Relaxed structures: DyPtSb

Hydrostatic pressure was applied to DyPtSb. The atoms and the lattice relaxed at each pressure.

DyPtSb (I-4m2), spin-polarized, relaxed in PBEsol (VASP):
{"group": "I-4m2", "cell": {"a": 4.62, "c": 6.558}, "sites": [["Dy", "2a", 0, 0, 0], ["Pt", "2c", 0, 0.5, 0.25], ["Sb", "2b", 0, 0, 0.5]]}

DyPtSb (I-4m2), at 3 GPa, spin-polarized, relaxed in PBEsol (VASP):
{"group": "I-4m2", "cell": {"a": 4.578, "c": 6.498}, "sites": [["Dy", "2a", 0, 0, 0], ["Pt", "2c", 0, 0.5, 0.25], ["Sb", "2b", 0, 0, 0.5]]}

DyPtSb (I-4m2), at 6 GPa, spin-polarized, relaxed in PBEsol (VASP):
{"group": "I-4m2", "cell": {"a": 4.542, "c": 6.445}, "sites": [["Dy", "2a", 0, 0, 0], ["Pt", "2c", 0, 0.5, 0.25], ["Sb", "2b", 0, 0, 0.5]]}
